Relaxed structures: C6Cl4O2

Biaxial strain was applied to C6Cl4O2 in the (001) plane. Positive strain is tensile. The atoms and the rest of the lattice relaxed, so that the only stress is the imposed one.

C6Cl4O2 (P21/c), relaxed in HSE06+D3 (VASP):
{"group": "P2_1/c", "cell": {"a": 8.687, "b": 5.85, "c": 8.712, "beta": 105.86}, "sites": [["C", "4e", 0.0022, 0.7057, 0.591], ["C", "4e", 0.151, 0.0959, 0.9957], ["C", "4e", 0.1531, 0.5936, 0.5831], ["Cl", "4e", 0.3184, 0.2246, 0.9773], ["Cl", "4e", 0.3235, 0.7206, 0.6882], ["O", "4e", 0.0038, 0.6169, 0.1634]]}

C6Cl4O2 (P21/c), relaxed in rVV10 (our DFT code):
{"group": "P2_1/c", "cell": {"a": 8.454, "b": 5.534, "c": 8.73, "beta": 106.35}, "sites": [["C", "4e", 0.0039, 0.7179, 0.594], ["C", "4e", 0.1551, 0.101, 0.9932], ["C", "4e", 0.1588, 0.5971, 0.5855], ["Cl", "4e", 0.3296, 0.2346, 0.9698], ["Cl", "4e", 0.3386, 0.7274, 0.6966], ["O", "4e", 0.0068, 0.5909, 0.1656]]}

C6Cl4O2 (P21/c), relaxed in r2SCAN+rVV10 (our DFT code):
{"group": "P2_1/c", "cell": {"a": 8.467, "b": 5.568, "c": 8.621, "beta": 106.07}, "sites": [["C", "4e", 0.0033, 0.716, 0.5937], ["C", "4e", 0.1541, 0.0998, 0.9933], ["C", "4e", 0.1574, 0.5967, 0.5852], ["Cl", "4e", 0.3265, 0.2317, 0.9698], ["Cl", "4e", 0.3344, 0.7263, 0.6955], ["O", "4e", 0.0058, 0.5959, 0.1653]]}

C6Cl4O2 (P21/c), -1.5% biaxial strain in the (001) plane, relaxed in HSE06+D3 (VASP):
{"group": "P2_1/c", "cell": {"a": 8.566, "b": 5.751, "c": 8.829, "beta": 105.18}, "sites": [["C", "4e", 0.0013, 0.7073, 0.5915], ["C", "4e", 0.153, 0.0972, 0.9951], ["C", "4e", 0.1543, 0.5933, 0.5833], ["Cl", "4e", 0.3228, 0.2274, 0.976], ["Cl", "4e", 0.3256, 0.7196, 0.689], ["O", "4e", 0.0023, 0.6134, 0.1639]]}

C6Cl4O2 (P21/c), -1.5% biaxial strain in the (001) plane, relaxed in rVV10 (our DFT code):
{"group": "P2_1/c", "cell": {"a": 8.327, "b": 5.451, "c": 8.856, "beta": 105.4}, "sites": [["C", "4e", 0.0014, 0.7194, 0.5937], ["C", "4e", 0.1579, 0.102, 0.9942], ["C", "4e", 0.1592, 0.597, 0.5864], ["Cl", "4e", 0.3359, 0.2365, 0.9719], ["Cl", "4e", 0.3387, 0.7272, 0.6987], ["O", "4e", 0.0023, 0.5874, 0.1648]]}

C6Cl4O2 (P21/c), -1.5% biaxial strain in the (001) plane, relaxed in r2SCAN+D3(BJ) (our DFT code):
{"group": "P2_1/c", "cell": {"a": 8.387, "b": 5.535, "c": 8.785, "beta": 105.32}, "sites": [["C", "4e", 0.0013, 0.7156, 0.5932], ["C", "4e", 0.156, 0.0998, 0.9941], ["C", "4e", 0.1572, 0.5961, 0.5855], ["Cl", "4e", 0.3309, 0.2318, 0.9722], ["Cl", "4e", 0.3336, 0.7249, 0.6958], ["O", "4e", 0.0021, 0.5966, 0.1643]]}

C6Cl4O2 (P21/c), -1.5% biaxial strain in the (001) plane, relaxed in r2SCAN+rVV10 (our DFT code):
{"group": "P2_1/c", "cell": {"a": 8.336, "b": 5.485, "c": 8.734, "beta": 105.1}, "sites": [["C", "4e", 0.0007, 0.7177, 0.5934], ["C", "4e", 0.1571, 0.1005, 0.9942], ["C", "4e", 0.1577, 0.5971, 0.5861], ["Cl", "4e", 0.3332, 0.2331, 0.9719], ["Cl", "4e", 0.3345, 0.727, 0.6975], ["O", "4e", 0.001, 0.5919, 0.1642]]}

C6Cl4O2 (P21/c), -0.75% biaxial strain in the (001) plane, relaxed in HSE06+D3 (VASP):
{"group": "P2_1/c", "cell": {"a": 8.63, "b": 5.794, "c": 8.767, "beta": 105.61}, "sites": [["C", "4e", 0.0025, 0.7066, 0.5915], ["C", "4e", 0.1517, 0.0971, 0.9949], ["C", "4e", 0.154, 0.5929, 0.5831], ["Cl", "4e", 0.3198, 0.2271, 0.9755], ["Cl", "4e", 0.3253, 0.7191, 0.6884], ["O", "4e", 0.0044, 0.615, 0.1642]]}

C6Cl4O2 (P21/c), -0.75% biaxial strain in the (001) plane, relaxed in rVV10 (our DFT code):
{"group": "P2_1/c", "cell": {"a": 8.39, "b": 5.493, "c": 8.791, "beta": 105.87}, "sites": [["C", "4e", 0.0026, 0.7187, 0.5938], ["C", "4e", 0.1565, 0.1014, 0.9936], ["C", "4e", 0.159, 0.5972, 0.5859], ["Cl", "4e", 0.3328, 0.2353, 0.9707], ["Cl", "4e", 0.3387, 0.7275, 0.6976], ["O", "4e", 0.0045, 0.5891, 0.1652]]}

C6Cl4O2 (P21/c), -0.75% biaxial strain in the (001) plane, relaxed in r2SCAN+D3(BJ) (our DFT code):
{"group": "P2_1/c", "cell": {"a": 8.451, "b": 5.577, "c": 8.724, "beta": 105.76}, "sites": [["C", "4e", 0.0025, 0.7148, 0.5934], ["C", "4e", 0.1547, 0.0994, 0.9937], ["C", "4e", 0.157, 0.596, 0.5851], ["Cl", "4e", 0.3278, 0.2309, 0.9712], ["Cl", "4e", 0.3334, 0.7248, 0.6948], ["O", "4e", 0.0042, 0.5983, 0.1647]]}

C6Cl4O2 (P21/c), -0.75% biaxial strain in the (001) plane, relaxed in r2SCAN+rVV10 (our DFT code):
{"group": "P2_1/c", "cell": {"a": 8.399, "b": 5.526, "c": 8.673, "beta": 105.5}, "sites": [["C", "4e", 0.0014, 0.7169, 0.5934], ["C", "4e", 0.1558, 0.0996, 0.9939], ["C", "4e", 0.1572, 0.5974, 0.5857], ["Cl", "4e", 0.3304, 0.2313, 0.9712], ["Cl", "4e", 0.3338, 0.7277, 0.6967], ["O", "4e", 0.0024, 0.5937, 0.1643]]}

C6Cl4O2 (P21/c), +0.75% biaxial strain in the (001) plane, relaxed in HSE06+D3 (VASP):
{"group": "P2_1/c", "cell": {"a": 8.761, "b": 5.882, "c": 8.679, "beta": 106.16}, "sites": [["C", "4e", 0.0025, 0.7049, 0.5911], ["C", "4e", 0.1498, 0.0953, 0.9958], ["C", "4e", 0.1522, 0.5936, 0.5833], ["Cl", "4e", 0.3158, 0.2233, 0.9775], ["Cl", "4e", 0.3216, 0.7206, 0.6884], ["O", "4e", 0.0044, 0.6186, 0.1638]]}

C6Cl4O2 (P21/c), +0.75% biaxial strain in the (001) plane, relaxed in rVV10 (our DFT code):
{"group": "P2_1/c", "cell": {"a": 8.517, "b": 5.576, "c": 8.671, "beta": 106.76}, "sites": [["C", "4e", 0.0048, 0.7172, 0.594], ["C", "4e", 0.1539, 0.1007, 0.9931], ["C", "4e", 0.1585, 0.597, 0.5853], ["Cl", "4e", 0.3267, 0.2339, 0.9696], ["Cl", "4e", 0.338, 0.7273, 0.6961], ["O", "4e", 0.0085, 0.5926, 0.1658]]}

C6Cl4O2 (P21/c), +0.75% biaxial strain in the (001) plane, relaxed in r2SCAN+D3(BJ) (our DFT code):
{"group": "P2_1/c", "cell": {"a": 8.578, "b": 5.662, "c": 8.614, "beta": 106.54}, "sites": [["C", "4e", 0.0044, 0.7132, 0.5934], ["C", "4e", 0.152, 0.099, 0.9934], ["C", "4e", 0.1563, 0.5955, 0.5847], ["Cl", "4e", 0.3218, 0.2301, 0.9707], ["Cl", "4e", 0.3322, 0.724, 0.6936], ["O", "4e", 0.0077, 0.6018, 0.1651]]}

C6Cl4O2 (P21/c), +0.75% biaxial strain in the (001) plane, relaxed in r2SCAN+rVV10 (our DFT code):
{"group": "P2_1/c", "cell": {"a": 8.526, "b": 5.61, "c": 8.56, "beta": 106.38}, "sites": [["C", "4e", 0.004, 0.7154, 0.5937], ["C", "4e", 0.153, 0.0995, 0.9933], ["C", "4e", 0.1569, 0.5967, 0.5851], ["Cl", "4e", 0.324, 0.231, 0.9698], ["Cl", "4e", 0.3335, 0.7264, 0.695], ["O", "4e", 0.0069, 0.5973, 0.1651]]}

C6Cl4O2 (P21/c), +1.5% biaxial strain in the (001) plane, relaxed in HSE06+D3 (VASP):
{"group": "P2_1/c", "cell": {"a": 8.826, "b": 5.926, "c": 8.628, "beta": 106.44}, "sites": [["C", "4e", 0.0028, 0.7042, 0.5908], ["C", "4e", 0.1488, 0.0947, 0.9961], ["C", "4e", 0.1515, 0.5937, 0.5832], ["Cl", "4e", 0.3136, 0.2221, 0.9782], ["Cl", "4e", 0.3201, 0.721, 0.6881], ["O", "4e", 0.0049, 0.6202, 0.1635]]}

C6Cl4O2 (P21/c), +1.5% biaxial strain in the (001) plane, relaxed in rVV10 (our DFT code):
{"group": "P2_1/c", "cell": {"a": 8.58, "b": 5.617, "c": 8.616, "beta": 107.15}, "sites": [["C", "4e", 0.0057, 0.7164, 0.594], ["C", "4e", 0.1526, 0.1005, 0.9931], ["C", "4e", 0.1581, 0.5967, 0.5853], ["Cl", "4e", 0.3239, 0.2336, 0.9698], ["Cl", "4e", 0.3373, 0.7269, 0.6958], ["O", "4e", 0.01, 0.5944, 0.166]]}

C6Cl4O2 (P21/c), +1.5% biaxial strain in the (001) plane, relaxed in r2SCAN+D3(BJ) (our DFT code):
{"group": "P2_1/c", "cell": {"a": 8.642, "b": 5.704, "c": 8.563, "beta": 106.89}, "sites": [["C", "4e", 0.0052, 0.7125, 0.5934], ["C", "4e", 0.1508, 0.0989, 0.9936], ["C", "4e", 0.1558, 0.5951, 0.5847], ["Cl", "4e", 0.3191, 0.23, 0.9711], ["Cl", "4e", 0.3314, 0.7233, 0.6935], ["O", "4e", 0.0091, 0.6036, 0.1653]]}

C6Cl4O2 (P21/c), +1.5% biaxial strain in the (001) plane, relaxed in r2SCAN+rVV10 (our DFT code):
{"group": "P2_1/c", "cell": {"a": 8.589, "b": 5.652, "c": 8.507, "beta": 106.73}, "sites": [["C", "4e", 0.0047, 0.7146, 0.5936], ["C", "4e", 0.1518, 0.0993, 0.9934], ["C", "4e", 0.1564, 0.5964, 0.5851], ["Cl", "4e", 0.3213, 0.2306, 0.9701], ["Cl", "4e", 0.3326, 0.7259, 0.6948], ["O", "4e", 0.0082, 0.5991, 0.1652]]}

C6Cl4O2 (P21/c), +1.5% biaxial strain in the (001) plane, other dimensions held, relaxed in HSE06+D3 (VASP):
{"group": "P2_1/c", "cell": {"a": 8.826, "b": 5.926, "c": 8.745, "beta": 106.13}, "sites": [["C", "4e", 0.0028, 0.7029, 0.5911], ["C", "4e", 0.1485, 0.0947, 0.9953], ["C", "4e", 0.1512, 0.5925, 0.5826], ["Cl", "4e", 0.3131, 0.222, 0.9767], ["Cl", "4e", 0.3196, 0.7181, 0.6868], ["O", "4e", 0.0049, 0.6226, 0.164]]}

C6Cl4O2 (P21/c), +1.5% biaxial strain in the (001) plane, other dimensions held, relaxed in rVV10 (our DFT code):
{"group": "P2_1/c", "cell": {"a": 8.581, "b": 5.617, "c": 8.739, "beta": 106.58}, "sites": [["C", "4e", 0.0041, 0.7153, 0.5936], ["C", "4e", 0.153, 0.0997, 0.9934], ["C", "4e", 0.157, 0.5964, 0.5849], ["Cl", "4e", 0.3251, 0.232, 0.9709], ["Cl", "4e", 0.3348, 0.7262, 0.6949], ["O", "4e", 0.0073, 0.5966, 0.1655]]}

C6Cl4O2 (P21/c), +1.5% biaxial strain in the (001) plane, other dimensions held, relaxed in r2SCAN+D3(BJ) (our DFT code):
{"group": "P2_1/c", "cell": {"a": 8.642, "b": 5.704, "c": 8.681, "beta": 106.41}, "sites": [["C", "4e", 0.0038, 0.7113, 0.5931], ["C", "4e", 0.1512, 0.0982, 0.9939], ["C", "4e", 0.1548, 0.5947, 0.5845], ["Cl", "4e", 0.3201, 0.2286, 0.9723], ["Cl", "4e", 0.3291, 0.7224, 0.6929], ["O", "4e", 0.0067, 0.606, 0.1652]]}

C6Cl4O2 (P21/c), +1.5% biaxial strain in the (001) plane, other dimensions held, relaxed in r2SCAN+rVV10 (our DFT code):
{"group": "P2_1/c", "cell": {"a": 8.59, "b": 5.652, "c": 8.621, "beta": 106.14}, "sites": [["C", "4e", 0.0031, 0.7135, 0.5932], ["C", "4e", 0.1522, 0.0984, 0.9936], ["C", "4e", 0.1552, 0.5963, 0.5847], ["Cl", "4e", 0.3225, 0.2289, 0.9711], ["Cl", "4e", 0.3299, 0.7255, 0.6939], ["O", "4e", 0.0054, 0.6011, 0.1647]]}
